Crystal record: Mg3Zn3S4Te2 (P3m1)

The starting structure is that of ZnS (P6_3mc), with 1/3 of the S replaced by Te and 1/2 of the Zn replaced by Mg in one ordered arrangement.

Our DFT code relaxed the cell in r2SCAN, with our DFT code's soft PAW datasets, plane waves to 500 eV, Gaussian smearing of 0.02 eV. That geometry also served for the hybrid HSE06 (our DFT code).

Computing times, on virtual CPUs of a shared AMD EPYC server
Method | k-points | One run
r2SCAN (our DFT code) | 7×7×1 | 52 s on 1 CPU
TPSS (VASP) | 7×7×1 | not given
TASK (GPAW) | 7×7×1 | not given
r2SCANh (our DFT code) | 4×4×1 | 52 s on 2 CPUs
HSE06 (our DFT code) | 4×4×1 | 1.7 min on 1 CPU
One run is the wall time to compute the 12-atom cell from scratch, at fixed geometry with those k-points, plus any analysis of its bands, orbitals and charges, which differs between methods. Semilocal runs correct the energies, forces and stresses of HSE06 (our DFT code) for a coarse k-mesh, and a single run's time leaves them out.

Spin-orbit coupling is left out of the properties listed below, though the crystal holds Te. The formation energy's elemental references include the S8 molecule. For the thermal conductivity, force constants were fitted to randomly displaced supercells, with k-meshes of their own, for the phonons' Boltzmann equation with three-phonon, four-phonon and isotope scattering. The crystal is perfect, ordered and at its 0 K volume, and conduction and scattering by electrons are left out. With r2SCAN or PBEsol, half of about 90 measured crystals came within a fifth and nine in ten within a factor of 2, not counting the softest and most anharmonic, for which no value is given. Where a gap was too narrow for Born charges, long-range dipole forces are left out, which in tests changed a value by up to about 10%. A random alloy can conduct several times less than an ordered one, and tens of times less if its masses differ widely. A learned potential lacks long-range dipole forces, and is typically 10 to 25% from DFT. The HSE06 k-mesh is coarse, which can put its gap about 0.05 eV off.

data_Mg3Zn3S4Te2
_symmetry_space_group_name_H-M 'P3m1'
_symmetry_Int_Tables_number 156
_cell_length_a 4.064
_cell_length_b 4.064
_cell_length_c 20.315
_cell_angle_alpha 90
_cell_angle_beta 90
_cell_angle_gamma 120
loop_
_atom_site_label
_atom_site_fract_x
_atom_site_fract_y
_atom_site_fract_z
Mg1 0.6667 0.3333 0.6767
Mg2 0 0 0.4768
Mg3 0 0 0.0227
S1 0.6667 0.3333 0.4389
S2 0.6667 0.3333 0.797
S3 0.3333 0.6667 0.291
S4 0 0 0.1431
Zn1 0.3333 0.6667 0.8306
Zn2 0.6667 0.3333 0.3241
Zn3 0.3333 0.6667 0.1764
Te1 0.3333 0.6667 0.9597
Te2 0 0 0.6131

Property | r2SCAN | HSE06
Band gap (eV) | 0.68 | 1.13
Formation energy (eV/atom) | −1.019 | n/a
Volume per atom (Å³) | 24.21 | n/a
Mean lattice thermal conductivity at 300 K (W/(m K)) | 5.59 | n/a

In r2SCAN the gap is direct; the valence edge is mainly Te p; the conduction edge is mainly Zn s and S s. Local-orbital PBEsol+D3 in the program GPAW disagrees on the band gap, giving 0.09 eV. WC in the program ABINIT disagrees on the band gap, giving 0.09 eV.

At 0 K, r2SCAN finds no imaginary vibration at the zone centre.